Relaxed structures: Li

Superlattices of Li and Mg were built with (0001) interfaces. Each has n planes of Li and then n of Mg, and n was varied. Each stands free: its atoms and lattice relaxed, so the two kinds of layer share one in-plane lattice. The two pure crystals are given unstrained, in the same structure.

LiMg (P-6m2), 1 + 1 superlattice, relaxed in PBEsol (VASP) (doubtful):
{"group": "P-6m2", "cell": {"a": 3.102, "c": 5.032}, "sites": [["Li", "1d", "1/3", "2/3", 0.5], ["Mg", "1a", 0, 0, 0]]}

LiMg (P-3m1), 2 + 2 superlattice, relaxed in PBEsol (VASP) (doubtful):
{"group": "P-3m1", "cell": {"a": 3.119, "c": 10.091}, "sites": [["Li", "2d", "1/3", "2/3", 0.3766], ["Mg", "2d", "1/3", "2/3", 0.8705]]}

LiMg (P-6m2), 3 + 3 superlattice, relaxed in PBEsol (VASP) (doubtful):
{"group": "P-6m2", "cell": {"a": 3.134, "c": 15.081}, "sites": [["Li", "1b", 0, 0, 0.5], ["Li", "2h", "1/3", "2/3", 0.3355], ["Mg", "1c", "1/3", "2/3", 0], ["Mg", "2g", 0, 0, 0.172]]}

LiMg (P-3m1), 4 + 4 superlattice, relaxed in PBEsol (VASP) (doubtful):
{"group": "P-3m1", "cell": {"a": 3.138, "c": 20.086}, "sites": [["Li", "2d", "1/3", "2/3", 0.3148], ["Li", "2d", "1/3", "2/3", 0.5626], ["Mg", "2d", "1/3", "2/3", 0.064], ["Mg", "2d", "1/3", "2/3", 0.807]]}
